Mn2FeCoPd2Ni10 (I4/mmm)

This crystal was derived from MnFePtNi5 (P4/mmm; itself made from Ni3Fe by substitution) by replacing Pt by Pd, then replacing 50% of the Fe by Co in an ordered pattern.

Method
VASP relaxed the cell in PBEsol, with PBE PAW potentials (Mn_pv, Fe, Co, Ni, Pd), a 500 eV cutoff, Gaussian smearing of 0.1 eV. A copy was also relaxed with the machine-learned potential PET-OMat-S.

Computing times, on virtual CPUs of a shared server
Method | k-points | One run
PBEsol (VASP) | 6×6×6 | 3.4 min on 12 CPUs
PET-OMat-S | n/a | under 1 s on 1 CPU
One run is the wall time to compute the 16-atom cell from scratch, at fixed geometry with those k-points, plus any analysis of its bands, orbitals and charges, which differs between methods.

The formation energy's elemental references include antiferromagnetic fcc Mn. The spins were started parallel, and another order may lie lower.

Structure
The crystal is tetragonal (I4/mmm). Its primitive cell in extended XYZ format, in Å:
16
Lattice="-3.5769 0 -3.5769 3.5769 0 -3.5769 0 -7.0692 3.5769" pbc="T T T"
Mn 0 -7.059 -3.577
Mn 0 -0.011 -3.577
Co 0 -3.535 0
Fe 0 -3.535 -3.577
Ni 0 -1.877 -5.374
Ni 0 -1.877 -1.78
Ni 1.797 -1.877 -3.577
Ni -1.797 -1.877 -3.577
Ni 1.788 -3.535 -1.788
Ni -1.788 -3.535 -1.788
Ni 0 -5.192 1.78
Ni 0 -5.192 -1.78
Ni -1.78 -5.192 0
Ni 1.78 -5.192 0
Pd 1.788 0 -1.788
Pd -1.788 0 -1.788

Stability
At 0 K, PET-OMat-S finds no imaginary vibration in a supercell of 64 atoms.

Properties
Method | Formation energy (eV/atom) | Spin moment per atom (μB) | Volume per atom (Å³) | Bulk modulus (GPa)
PBEsol | −0.052 | 1.16 | 11.31 | n/a
PET-OMat-S | −0.079 | n/a | 11.79 | 180

It has no band gap in PBEsol, and the states at the Fermi level are mainly Ni d.